Relaxed structures: InGaZnO4

In InGaZnO4, one In atom in 7 was replaced by Mn or Hf. All runs used one cell of 49 atoms, in which the atoms and the lattice relaxed.

Mn substituting for In in InGaZnO4 (R3m), 1 in 7, spin-polarized, relaxed in r2SCAN:
49
Lattice="-6.5507 5.7386 -0.0289 8.1887 2.8697 -0.0132 4.9122 -0.9143 -8.5715" pbc="T T T"
Zn 6.547 1.974 -8.572
Zn 1.64 4.823 -8.588
Zn 4.949 4.844 -8.551
Zn 8.161 4.851 -8.542
O -1.62 4.826 -6.669
O 6.553 1.937 -6.617
O 9.815 1.937 -6.612
O 3.263 1.962 -6.629
O 1.662 4.795 -6.619
O 5.074 4.886 -6.572
O 8.029 4.876 -6.565
In 3.306 0.014 -5.594
In 1.608 2.891 -5.554
In 4.928 2.908 -5.55
In -0.012 5.743 -5.59
In 3.317 5.77 -5.562
Mn 6.553 5.768 -5.573
In 8.162 2.904 -5.531
O 5.077 6.656 -4.563
O 1.652 0.973 -4.505
O 4.912 0.988 -4.487
O -0.151 3.772 -4.545
O 6.539 3.831 -4.454
O 3.273 3.855 -4.509
O 1.645 6.705 -4.522
O 1.623 2.889 -2.581
Ga -0.025 3.825 -2.557
O -3.272 5.713 -2.573
O 0.008 5.718 -2.597
O 3.304 5.751 -2.609
Ga 1.649 6.699 -2.578
Ga 4.939 6.688 -2.571
Ga 4.918 0.946 -2.541
Ga 1.648 0.968 -2.55
O 4.887 2.85 -2.497
O 8.209 2.867 -2.531
Ga 3.274 3.845 -2.549
Ga 6.546 3.812 -2.545
O -1.636 2.852 -2.442
O 1.667 0.995 -0.592
O -3.307 3.835 -0.566
O 6.549 3.818 -0.579
O 0.008 3.865 -0.571
O 3.266 3.872 -0.579
O -1.617 6.68 -0.59
O 1.643 6.709 -0.631
Zn 0.021 0.01 -0.006
Zn -1.64 2.871 -0.028
Zn 4.903 2.864 -0.017

Mn substituting for In in InGaZnO4 (R3m), 1 in 7, spin-polarized, relaxed in PBEsol:
49
Lattice="-6.56 5.7437 -0.0278 8.1992 2.871 -0.0139 4.9197 -0.916 -8.5666" pbc="T T T"
Zn 6.557 1.977 -8.568
Zn 1.641 4.826 -8.582
Zn 4.959 4.849 -8.542
Zn 8.169 4.854 -8.535
O -1.621 4.799 -6.658
O 6.561 1.937 -6.615
O 9.829 1.937 -6.61
O 3.27 1.962 -6.629
O 1.664 4.798 -6.615
O 5.097 4.901 -6.566
O 8.025 4.886 -6.561
In 3.312 0.012 -5.595
In 1.61 2.892 -5.556
In 4.936 2.911 -5.551
In -0.012 5.744 -5.586
In 3.323 5.776 -5.557
Mn 6.562 5.772 -5.574
In 8.17 2.907 -5.53
O 5.099 6.653 -4.564
O 1.655 0.973 -4.508
O 4.918 0.988 -4.491
O -0.166 3.761 -4.548
O 3.278 3.856 -4.513
O 6.547 3.86 -4.461
O 1.646 6.712 -4.524
O 1.625 2.892 -2.582
Ga -0.025 3.827 -2.554
O -3.278 5.718 -2.571
O 0.008 5.72 -2.602
O 3.308 5.755 -2.615
Ga 1.65 6.704 -2.577
Ga 4.945 6.693 -2.568
Ga 4.924 0.944 -2.539
Ga 1.649 0.97 -2.548
O 4.896 2.851 -2.496
O 8.217 2.869 -2.534
Ga 3.279 3.848 -2.547
Ga 6.555 3.816 -2.542
O -1.639 2.855 -2.418
O 1.666 0.995 -0.584
O -3.316 3.838 -0.558
O 6.56 3.816 -0.569
O 0.011 3.872 -0.562
O 3.272 3.874 -0.572
O -1.619 6.683 -0.583
O 1.645 6.714 -0.628
Zn 0.021 0.009 -0.002
Zn -1.642 2.875 -0.032
Zn 4.911 2.864 -0.018

Mn substituting for In in InGaZnO4 (R3m), 1 in 7, spin-polarized, relaxed in r2SCAN+rVV10:
49
Lattice="-6.5339 5.723 -0.0284 8.1679 2.8621 -0.0128 4.8995 -0.9124 -8.5482" pbc="T T T"
Zn 1.635 4.809 -8.563
Zn 6.53 1.969 -8.549
Zn 4.936 4.831 -8.526
Zn 8.14 4.837 -8.516
O -1.615 4.807 -6.65
O 6.536 1.93 -6.601
O 9.79 1.931 -6.595
O 3.255 1.956 -6.612
O 1.658 4.781 -6.601
O 5.061 4.873 -6.555
O 8.008 4.862 -6.547
In 3.298 0.013 -5.579
In -0.011 5.727 -5.573
Mn 6.537 5.752 -5.558
In 1.604 2.882 -5.539
In 4.915 2.9 -5.537
In 8.141 2.896 -5.517
In 3.309 5.754 -5.546
O 1.648 0.969 -4.493
O 4.899 0.986 -4.475
O -0.15 3.761 -4.53
O 3.264 3.844 -4.497
O 5.065 6.639 -4.549
O 1.641 6.688 -4.509
O 6.522 3.824 -4.442
O 1.619 2.881 -2.575
O -3.263 5.697 -2.566
O 0.009 5.703 -2.591
O 3.295 5.735 -2.604
Ga 1.645 6.681 -2.57
Ga 4.927 6.67 -2.563
Ga 4.905 0.944 -2.534
Ga 1.644 0.966 -2.542
O 4.875 2.843 -2.49
O 8.188 2.859 -2.525
Ga -0.024 3.815 -2.549
Ga 3.265 3.835 -2.541
Ga 6.53 3.802 -2.537
O -1.632 2.844 -2.433
O 1.662 0.992 -0.589
O -3.299 3.824 -0.563
O 6.533 3.806 -0.574
O 0.008 3.856 -0.567
O 3.258 3.862 -0.575
O -1.613 6.662 -0.587
O 1.639 6.69 -0.628
Zn 0.022 0.009 -0.005
Zn -1.635 2.862 -0.028
Zn 4.89 2.856 -0.017

Hf substituting for In in InGaZnO4 (R3m), 1 in 7, relaxed in r2SCAN:
{"group": "R3", "cell": {"a": 8.778, "c": 25.841}, "sites": [["Ga", "3a", 0, 0, 0.2885], ["Ga", "9b", 0.0476, 0.2386, 0.954], ["Ga", "9b", 0.1414, 0.7129, 0.2885], ["Hf", "3a", 0, 0, 0.0708], ["In", "9b", 0.0461, 0.2365, 0.7393], ["In", "9b", 0.1435, 0.7134, 0.0725], ["O", "3a", 0, 0, 0.2126], ["O", "3a", 0, 0, 0.3642], ["O", "3a", 0, 0, 0.7805], ["O", "3a", 0, 0, 0.9551], ["O", "9b", 0.0456, 0.2299, 0.0311], ["O", "9b", 0.046, 0.2379, 0.622], ["O", "9b", 0.0462, 0.2385, 0.4466], ["O", "9b", 0.0482, 0.2387, 0.878], ["O", "9b", 0.1401, 0.7119, 0.3649], ["O", "9b", 0.1417, 0.7132, 0.212], ["O", "9b", 0.1431, 0.7156, 0.9552], ["O", "9b", 0.1535, 0.7112, 0.7796], ["Zn", "3a", 0, 0, 0.8567], ["Zn", "9b", 0.0463, 0.2372, 0.5234], ["Zn", "9b", 0.1432, 0.7136, 0.8569]]}

Hf substituting for In in InGaZnO4 (R3m), 1 in 7, relaxed in PBEsol:
{"group": "R3", "cell": {"a": 8.787, "c": 25.823}, "sites": [["Ga", "3a", 0, 0, 0.2886], ["Ga", "9b", 0.048, 0.2392, 0.9539], ["Ga", "9b", 0.1413, 0.7129, 0.2884], ["Hf", "3a", 0, 0, 0.0691], ["In", "9b", 0.0463, 0.2366, 0.7395], ["In", "9b", 0.1434, 0.7134, 0.0729], ["O", "3a", 0, 0, 0.2124], ["O", "3a", 0, 0, 0.3646], ["O", "3a", 0, 0, 0.7806], ["O", "3a", 0, 0, 0.9569], ["O", "9b", 0.0459, 0.2318, 0.0311], ["O", "9b", 0.046, 0.2378, 0.6216], ["O", "9b", 0.0464, 0.2388, 0.447], ["O", "9b", 0.0486, 0.238, 0.8779], ["O", "9b", 0.1401, 0.7118, 0.3651], ["O", "9b", 0.1414, 0.7134, 0.2116], ["O", "9b", 0.1431, 0.7152, 0.9552], ["O", "9b", 0.1549, 0.711, 0.7794], ["Zn", "3a", 0, 0, 0.8565], ["Zn", "9b", 0.0466, 0.2374, 0.5236], ["Zn", "9b", 0.1437, 0.7134, 0.8565]]}

Hf substituting for In in InGaZnO4 (R3m), 1 in 7, relaxed in r2SCAN+rVV10:
{"group": "R3", "cell": {"a": 8.756, "c": 25.76}, "sites": [["Ga", "3a", 0, 0, 0.2885], ["Ga", "9b", 0.0477, 0.2389, 0.954], ["Ga", "9b", 0.1414, 0.7129, 0.2885], ["Hf", "3a", 0, 0, 0.07], ["In", "9b", 0.0461, 0.2365, 0.7393], ["In", "9b", 0.1435, 0.7133, 0.0727], ["O", "3a", 0, 0, 0.2125], ["O", "3a", 0, 0, 0.3643], ["O", "3a", 0, 0, 0.7805], ["O", "3a", 0, 0, 0.9559], ["O", "9b", 0.0458, 0.2311, 0.0311], ["O", "9b", 0.0461, 0.2379, 0.6219], ["O", "9b", 0.0463, 0.2386, 0.4468], ["O", "9b", 0.0483, 0.2384, 0.878], ["O", "9b", 0.1401, 0.7119, 0.3649], ["O", "9b", 0.1415, 0.7133, 0.2119], ["O", "9b", 0.1431, 0.7154, 0.9553], ["O", "9b", 0.1538, 0.7112, 0.7795], ["Zn", "3a", 0, 0, 0.8566], ["Zn", "9b", 0.0464, 0.2373, 0.5235], ["Zn", "9b", 0.1434, 0.7135, 0.8567]]}
